Relaxed structures: La2YLuO6

A uniaxial stress strained La2YLuO6 along [11-20]. Positive strain is tensile. The atoms and the rest of the lattice relaxed, so that the only stress is the imposed one.

La2YLuO6 (P3m1), +0.5% uniaxial strain along [11-20], relaxed in PBE (VASP):
{"group": "Cm", "cell": {"a": 6.543, "b": 3.813, "c": 11.936, "beta": 90.31}, "sites": [["La", "2a", 0.0007, 0, 0.8666], ["La", "2a", 0.1657, 0.5, 0.1333], ["Lu", "2a", 0.1634, 0.5, 0.6185], ["O", "2a", 0.0013, 0, 0.1927], ["O", "2a", 0.165, 0.5, 0.8029], ["O", "2a", 0.1674, 0.5, 0.3394], ["O", "2a", 0.3334, 0, 0.9967], ["O", "2a", 0.3347, 0, 0.503], ["O", "2a", 0.4993, 0.5, 0.6584], ["Y", "2a", 0.0024, 0, 0.3883]]}

La2YLuO6 (P3m1), +1% uniaxial strain along [11-20], relaxed in PBE (VASP):
{"group": "Cm", "cell": {"a": 6.517, "b": 3.832, "c": 11.933, "beta": 90.62}, "sites": [["La", "2a", 0.0013, 0, 0.8666], ["La", "2a", 0.1648, 0.5, 0.1334], ["Lu", "2a", 0.1602, 0.5, 0.6186], ["O", "2a", 0.0026, 0, 0.1927], ["O", "2a", 0.1634, 0.5, 0.803], ["O", "2a", 0.1681, 0.5, 0.3394], ["O", "2a", 0.3334, 0, 0.9967], ["O", "2a", 0.3362, 0, 0.503], ["O", "2a", 0.4985, 0.5, 0.6584], ["Y", "2a", 0.0048, 0, 0.3883]]}

La2YLuO6 (P3m1), +1.5% uniaxial strain along [11-20], relaxed in PBE (VASP):
{"group": "Cm", "cell": {"a": 6.491, "b": 3.851, "c": 11.931, "beta": 90.93}, "sites": [["La", "2a", 0.0019, 0, 0.8666], ["La", "2a", 0.1639, 0.5, 0.1334], ["Lu", "2a", 0.1571, 0.5, 0.6187], ["O", "2a", 0.004, 0, 0.1927], ["O", "2a", 0.1617, 0.5, 0.8031], ["O", "2a", 0.1688, 0.5, 0.3394], ["O", "2a", 0.3335, 0, 0.9967], ["O", "2a", 0.3373, 0, 0.5029], ["O", "2a", 0.4978, 0.5, 0.6584], ["Y", "2a", 0.0073, 0, 0.3882]]}

La2YLuO6 (P3m1), +1.5% uniaxial strain along [11-20], other dimensions held, relaxed in PBE (VASP):
{"group": "Cm", "cell": {"a": 6.571, "b": 3.851, "c": 11.94, "beta": 90.0}, "sites": [["La", "2a", 0.1665, 0.5, 0.1338], ["La", "2a", 0.4998, 0.5, 0.8662], ["Lu", "2a", 0.1621, 0.5, 0.6188], ["O", "2a", 0.0026, 0, 0.1925], ["O", "2a", 0.1636, 0.5, 0.8031], ["O", "2a", 0.1682, 0.5, 0.3396], ["O", "2a", 0.3332, 0, 0.9966], ["O", "2a", 0.3353, 0, 0.5029], ["O", "2a", 0.4986, 0.5, 0.6583], ["Y", "2a", 0.0035, 0, 0.3881]]}
